Relaxed structures: KAg2PS4

In KAg2PS4, every K atom was replaced by Li, Na or Tl. Each began in the structure of KAg2PS4, and the atoms and the lattice relaxed within its symmetry.

NaAg2PS4 (I-42m), relaxed in PBEsol (ABINIT):
{"group": "I-42m", "cell": {"a": 6.084, "c": 9.395}, "sites": [["Ag", "4d", 0, 0.5, 0.25], ["Na", "2b", 0, 0, 0.5], ["P", "2a", 0, 0, 0], ["S", "8i", 0.1983, 0.1983, 0.8771]]}

TlAg2PS4 (I-42m), relaxed in PBE (VASP):
{"group": "I-42m", "cell": {"a": 6.648, "c": 8.506}, "sites": [["Ag", "4d", 0, 0.5, 0.25], ["P", "2a", 0, 0, 0], ["S", "8i", 0.1814, 0.1814, 0.8619], ["Tl", "2b", 0, 0, 0.5]]}

TlAg2PS4 (I-42m), held on the lattice of KAg2PS4, relaxed in PBEsol (ABINIT):
{"group": "I-42m", "cell": {"a": 6.508, "c": 8.291}, "sites": [["Ag", "4d", 0, 0.5, 0.25], ["P", "2a", 0, 0, 0], ["S", "8i", 0.1849, 0.1849, 0.8597], ["Tl", "2b", 0, 0, 0.5]]}
